Relaxed structures: Y2C

Shear strain was applied to Y2C between [11-20] and [0001]. The strain is the decrease of the right angle between them, in hundredths of a radian. Only the atoms relaxed in the strained cells.

Y2C (R-3m), relaxed in PBEsol (GPAW):
{"group": "R-3m", "cell": {"a": 3.557, "c": 18.217}, "sites": [["C", "3a", 0, 0, 0], ["Y", "6c", 0, 0, 0.26]]}

Y2C (R-3m), relaxed in vdW-DF-C09 (SIESTA):
{"group": "R-3m", "cell": {"a": 3.564, "c": 18.113}, "sites": [["C", "3a", 0, 0, 0], ["Y", "6c", 0, 0, 0.259]]}

Y2C (R-3m), +1.12% shear strain between [11-20] and [0001], relaxed in r2SCAN (VASP):
{"group": "P-1", "cell": {"a": 3.62, "b": 3.62, "c": 6.448, "alpha": 74.01, "beta": 89.7, "gamma": 60.0}, "sites": [["C", "1a", 0, 0, 0], ["Y", "2i", 0.2635, 0.4766, 0.7798]]}

Y2C (R-3m), +1.12% shear strain between [11-20] and [0001], relaxed in PBEsol (GPAW):
{"group": "P-1", "cell": {"a": 3.557, "b": 3.557, "c": 6.392, "alpha": 89.7, "beta": 74.16, "gamma": 60.0}, "sites": [["C", "1a", 0, 0, 0], ["Y", "2i", 0.4763, 0.2637, 0.78]]}

Y2C (R-3m), +1.12% shear strain between [11-20] and [0001], relaxed in vdW-DF-C09 (SIESTA):
{"group": "P-1", "cell": {"a": 3.565, "b": 3.565, "c": 6.36, "alpha": 74.04, "beta": 89.7, "gamma": 60.0}, "sites": [["C", "1a", 0, 0, 0], ["Y", "2i", 0.2626, 0.4784, 0.777]]}

Y2C (R-3m), +2.25% shear strain between [11-20] and [0001], relaxed in r2SCAN (VASP):
{"group": "P-1", "cell": {"a": 3.62, "b": 3.62, "c": 6.429, "alpha": 74.28, "beta": 89.39, "gamma": 60.0}, "sites": [["C", "1a", 0, 0, 0], ["Y", "2i", 0.267, 0.473, 0.7798]]}

Y2C (R-3m), +2.25% shear strain between [11-20] and [0001], relaxed in PBEsol (GPAW):
{"group": "P-1", "cell": {"a": 3.557, "b": 3.557, "c": 6.373, "alpha": 89.39, "beta": 74.43, "gamma": 60.0}, "sites": [["C", "1a", 0, 0, 0], ["Y", "2i", 0.4725, 0.2674, 0.78]]}

Y2C (R-3m), +2.25% shear strain between [11-20] and [0001], relaxed in vdW-DF-C09 (SIESTA):
{"group": "P-1", "cell": {"a": 3.565, "b": 3.565, "c": 6.341, "alpha": 74.31, "beta": 89.39, "gamma": 60.0}, "sites": [["C", "1a", 0, 0, 0], ["Y", "2i", 0.2664, 0.4746, 0.777]]}

Y2C (R-3m), +3.38% shear strain between [11-20] and [0001], relaxed in r2SCAN (VASP):
{"group": "P-1", "cell": {"a": 3.62, "b": 3.62, "c": 6.41, "alpha": 74.56, "beta": 89.08, "gamma": 60.01}, "sites": [["C", "1a", 0, 0, 0], ["Y", "2i", 0.2707, 0.4694, 0.7798]]}

Y2C (R-3m), +3.38% shear strain between [11-20] and [0001], relaxed in PBEsol (GPAW):
{"group": "P-1", "cell": {"a": 3.557, "b": 3.557, "c": 6.354, "alpha": 89.08, "beta": 74.71, "gamma": 60.01}, "sites": [["C", "1a", 0, 0, 0], ["Y", "2i", 0.4688, 0.2712, 0.78]]}

Y2C (R-3m), +3.38% shear strain between [11-20] and [0001], relaxed in vdW-DF-C09 (SIESTA):
{"group": "P-1", "cell": {"a": 3.565, "b": 3.565, "c": 6.322, "alpha": 74.59, "beta": 89.08, "gamma": 60.01}, "sites": [["C", "1a", 0, 0, 0], ["Y", "2i", 0.2701, 0.4708, 0.777]]}
